Relaxed structures: MgO2

The amount of Be in MgO2 was varied, by putting it in place of one O atom in cells of 48, 24 and 12 atoms. In each cell the atoms and the lattice relaxed.

MgO2 (Pa-3), relaxed in r2SCAN0:
{"group": "Pa-3", "cell": {"a": 4.798}, "sites": [["Mg", "4a", 0, 0, 0], ["O", "8c", 0.0875, 0.5875, 0.9125]]}

Be substituting for O in MgO2 (Pa-3), 3.12% Be, relaxed in HSE06:
{"group": "R3", "cell": {"a": 13.717, "c": 8.504}, "sites": [["Be", "3a", 0, 0, 0.4735], ["Mg", "3a", 0, 0, 0.9959], ["Mg", "9b", 0.0004, 0.4999, 0.9982], ["Mg", "9b", 0.0815, 0.6674, 0.6653], ["Mg", "9b", 0.0821, 0.4149, 0.6633], ["Mg", "9b", 0.0829, 0.9158, 0.676], ["Mg", "9b", 0.1728, 0.0859, 0.3166], ["O", "3a", 0, 0, 0.6356], ["O", "9b", 0.0008, 0.5004, 0.4114], ["O", "9b", 0.0024, 0.5013, 0.583], ["O", "9b", 0.0263, 0.6376, 0.1361], ["O", "9b", 0.0273, 0.1409, 0.1296], ["O", "9b", 0.0278, 0.2184, 0.4698], ["O", "9b", 0.0552, 0.3588, 0.1924], ["O", "9b", 0.0557, 0.8576, 0.1898], ["O", "9b", 0.1431, 0.696, 0.1915], ["O", "9b", 0.1433, 0.1153, 0.8689], ["O", "9b", 0.1909, 0.4679, 0.4729]]}

Be substituting for O in MgO2 (Pa-3), 3.12% Be, relaxed in PBEsol:
{"group": "R3", "cell": {"a": 13.734, "c": 8.513}, "sites": [["Be", "3a", 0, 0, 0.4738], ["Mg", "3a", 0, 0, 0.9952], ["Mg", "9b", 0.0006, 0.4998, 0.9983], ["Mg", "9b", 0.0814, 0.6674, 0.6656], ["Mg", "9b", 0.0821, 0.4147, 0.6633], ["Mg", "9b", 0.083, 0.9156, 0.6758], ["Mg", "9b", 0.1732, 0.0861, 0.3168], ["O", "3a", 0, 0, 0.6371], ["O", "9b", 0.0007, 0.5003, 0.4102], ["O", "9b", 0.003, 0.5016, 0.5841], ["O", "9b", 0.0254, 0.637, 0.136], ["O", "9b", 0.0265, 0.1402, 0.1292], ["O", "9b", 0.028, 0.2169, 0.4696], ["O", "9b", 0.0548, 0.3579, 0.1926], ["O", "9b", 0.0554, 0.8569, 0.1903], ["O", "9b", 0.1432, 0.1159, 0.8693], ["O", "9b", 0.1442, 0.6965, 0.1915], ["O", "9b", 0.1901, 0.4675, 0.4723]]}

Be substituting for O in MgO2 (Pa-3), 3.12% Be, relaxed in r2SCAN:
{"group": "R3", "cell": {"a": 13.718, "c": 8.505}, "sites": [["Be", "3a", 0, 0, 0.4736], ["Mg", "3a", 0, 0, 0.9955], ["Mg", "9b", 0.0005, 0.4999, 0.9982], ["Mg", "9b", 0.0814, 0.6674, 0.6655], ["Mg", "9b", 0.0821, 0.4148, 0.6633], ["Mg", "9b", 0.0828, 0.9157, 0.6761], ["Mg", "9b", 0.173, 0.086, 0.3167], ["O", "3a", 0, 0, 0.6362], ["O", "9b", 0.0008, 0.5003, 0.4098], ["O", "9b", 0.0028, 0.5015, 0.5846], ["O", "9b", 0.0251, 0.6369, 0.1358], ["O", "9b", 0.0262, 0.1402, 0.129], ["O", "9b", 0.0282, 0.2171, 0.4693], ["O", "9b", 0.0546, 0.3576, 0.1929], ["O", "9b", 0.0552, 0.8565, 0.1904], ["O", "9b", 0.1429, 0.1159, 0.8695], ["O", "9b", 0.1444, 0.6967, 0.1918], ["O", "9b", 0.1898, 0.4674, 0.4721]]}

Be substituting for O in MgO2 (Pa-3), 3.12% Be, relaxed in r2SCAN0:
{"group": "R3", "cell": {"a": 13.617, "c": 8.443}, "sites": [["Be", "3a", 0, 0, 0.4737], ["Mg", "3a", 0, 0, 0.9956], ["Mg", "9b", 0.0003, 0.4999, 0.9982], ["Mg", "9b", 0.0813, 0.6673, 0.6654], ["Mg", "9b", 0.082, 0.4148, 0.6633], ["Mg", "9b", 0.0829, 0.9157, 0.6762], ["Mg", "9b", 0.1727, 0.0858, 0.3165], ["O", "3a", 0, 0, 0.6364], ["O", "9b", 0.0007, 0.5003, 0.4111], ["O", "9b", 0.0025, 0.5013, 0.5833], ["O", "9b", 0.0261, 0.6374, 0.1361], ["O", "9b", 0.0272, 0.1409, 0.1293], ["O", "9b", 0.028, 0.2183, 0.4697], ["O", "9b", 0.0551, 0.3586, 0.1925], ["O", "9b", 0.0556, 0.8573, 0.1898], ["O", "9b", 0.1434, 0.1155, 0.8691], ["O", "9b", 0.1435, 0.6962, 0.1916], ["O", "9b", 0.1906, 0.4678, 0.4727]]}

Be substituting for O in MgO2 (Pa-3), 6.25% Be, relaxed in HSE06:
{"group": "R3", "cell": {"a": 6.879, "c": 17.289}, "sites": [["Be", "3a", 0, 0, 0.764], ["Mg", "3a", 0, 0, 0.0021], ["Mg", "3a", 0, 0, 0.5024], ["Mg", "9b", 0.0001, 0.503, 0.9987], ["Mg", "9b", 0.1665, 0.342, 0.8406], ["O", "3a", 0, 0, 0.2113], ["O", "3a", 0, 0, 0.2957], ["O", "3a", 0, 0, 0.6846], ["O", "9b", 0.0492, 0.7754, 0.0719], ["O", "9b", 0.052, 0.614, 0.2356], ["O", "9b", 0.107, 0.3908, 0.0994], ["O", "9b", 0.1092, 0.3897, 0.6004]]}

Be substituting for O in MgO2 (Pa-3), 6.25% Be, relaxed in PBEsol:
{"group": "R3", "cell": {"a": 6.889, "c": 17.296}, "sites": [["Be", "3a", 0, 0, 0.7639], ["Mg", "3a", 0, 0, 0.0021], ["Mg", "3a", 0, 0, 0.5025], ["Mg", "9b", 0.0005, 0.5032, 0.9989], ["Mg", "9b", 0.1667, 0.3426, 0.8404], ["O", "3a", 0, 0, 0.2109], ["O", "3a", 0, 0, 0.2965], ["O", "3a", 0, 0, 0.6839], ["O", "9b", 0.0469, 0.774, 0.072], ["O", "9b", 0.0509, 0.7701, 0.5688], ["O", "9b", 0.1047, 0.3918, 0.0995], ["O", "9b", 0.1088, 0.3907, 0.6004]]}

Be substituting for O in MgO2 (Pa-3), 6.25% Be, relaxed in r2SCAN:
{"group": "R3", "cell": {"a": 6.88, "c": 17.289}, "sites": [["Be", "3a", 0, 0, 0.764], ["Mg", "3a", 0, 0, 0.0022], ["Mg", "3a", 0, 0, 0.5023], ["Mg", "9b", 0, 0.5031, 0.9988], ["Mg", "9b", 0.1665, 0.3422, 0.8405], ["O", "3a", 0, 0, 0.2106], ["O", "3a", 0, 0, 0.2966], ["O", "3a", 0, 0, 0.6843], ["O", "9b", 0.0463, 0.7738, 0.0719], ["O", "9b", 0.0502, 0.7699, 0.5687], ["O", "9b", 0.1048, 0.392, 0.0996], ["O", "9b", 0.1082, 0.3908, 0.6006]]}

Be substituting for O in MgO2 (Pa-3), 6.25% Be, relaxed in r2SCAN0:
{"group": "R3", "cell": {"a": 6.83, "c": 17.17}, "sites": [["Be", "3a", 0, 0, 0.7639], ["Mg", "3a", 0, 0, 0.0021], ["Mg", "3a", 0, 0, 0.5025], ["Mg", "9b", 0.0002, 0.5033, 0.9987], ["Mg", "9b", 0.1662, 0.3419, 0.8406], ["O", "3a", 0, 0, 0.2112], ["O", "3a", 0, 0, 0.2959], ["O", "3a", 0, 0, 0.6843], ["O", "9b", 0.0485, 0.7751, 0.072], ["O", "9b", 0.052, 0.6145, 0.2355], ["O", "9b", 0.107, 0.3912, 0.0994], ["O", "9b", 0.1089, 0.3897, 0.6006]]}

Be substituting for O in MgO2 (Pa-3), 12.5% Be, relaxed in HSE06:
{"group": "R3", "cell": {"a": 6.91, "c": 8.962}, "sites": [["Be", "3a", 0, 0, 0.4667], ["Mg", "3a", 0, 0, 0.9917], ["Mg", "9b", 0.1683, 0.8286, 0.3208], ["O", "3a", 0, 0, 0.6204], ["O", "9b", 0.0516, 0.2795, 0.856], ["O", "9b", 0.1076, 0.7181, 0.7969]]}

Be substituting for O in MgO2 (Pa-3), 12.5% Be, relaxed in PBEsol:
{"group": "R3", "cell": {"a": 6.91, "c": 8.98}, "sites": [["Be", "3a", 0, 0, 0.4677], ["Mg", "3a", 0, 0, 0.991], ["Mg", "9b", 0.168, 0.8289, 0.321], ["O", "3a", 0, 0, 0.6222], ["O", "9b", 0.0491, 0.2789, 0.8554], ["O", "9b", 0.106, 0.7153, 0.7966]]}

Be substituting for O in MgO2 (Pa-3), 12.5% Be, relaxed in r2SCAN:
{"group": "R3", "cell": {"a": 6.908, "c": 8.968}, "sites": [["Be", "3a", 0, 0, 0.4669], ["Mg", "3a", 0, 0, 0.9914], ["Mg", "9b", 0.1686, 0.8286, 0.3212], ["O", "3a", 0, 0, 0.6209], ["O", "9b", 0.0486, 0.2783, 0.856], ["O", "9b", 0.1057, 0.7151, 0.7963]]}

Be substituting for O in MgO2 (Pa-3), 12.5% Be, relaxed in r2SCAN0:
{"group": "R3", "cell": {"a": 6.861, "c": 8.907}, "sites": [["Be", "3a", 0, 0, 0.4669], ["Mg", "3a", 0, 0, 0.9914], ["Mg", "9b", 0.1682, 0.8286, 0.321], ["O", "3a", 0, 0, 0.6209], ["O", "9b", 0.0508, 0.2792, 0.8559], ["O", "9b", 0.1074, 0.718, 0.7966]]}
